Computed properties of P2Se3 (C2/m)

The starting structure is that of As2Se3 (C2/m), with As replaced by P.

We optimised the atoms and lattice with plane-wave PBE+D3(BJ) in our DFT code, keeping the symmetry. We then ran the hybrid HSE06 (VASP) on the result. For comparison we relaxed it with r2SCAN+D4 (our DFT code).

Computing times, on virtual CPUs of a shared Intel Xeon (Granite Rapids) server
Method | k-points | One run
PBE+D3(BJ) (our DFT code) | 8×8×3 | 2 min on 1 CPU
r2SCAN+D4 (our DFT code) | 8×8×3 | 1.7 min on 2 CPUs
HSE06 (VASP) | 5×5×2 | not given
One run is the wall time to compute the 10-atom cell from scratch, at fixed geometry with those k-points, plus any analysis of its bands, orbitals and charges, which differs between methods.

The HSE06 k-mesh misses a band edge, which was reached by a step of 0.11 eV along the PBE+D3(BJ) bands. The formation energy's elemental references include orthorhombic P.

{"space_group": "C2/m (No. 12)", "abc_angstrom": [13.06, 3.578, 9.03], "angles": [90, 93.85, 90], "sites": [["P", "4i", 0.3866, 0, 0.5692], ["P", "4i", 0.2058, 0, 0.1405], ["Se", "4i", 0.033, 0, 0.2862], ["Se", "4i", 0.2265, 0, 0.6661], ["Se", "4i", 0.3694, 0, 0.0303]]}

Property | PBE+D3(BJ) | HSE06 | r2SCAN+D4
Band gap (eV) | 0.16 | 0.62 | 0.16
Formation energy (eV/atom) | −0.010 | n/a | 0.016
Volume per atom (Å³) | 21.05 | n/a | 22.90
Bulk modulus (GPa) | 31 | n/a | n/a
Shear modulus (GPa) | 27 | n/a | n/a

At 0 K, PBE+D3(BJ) finds no imaginary vibration at the zone centre.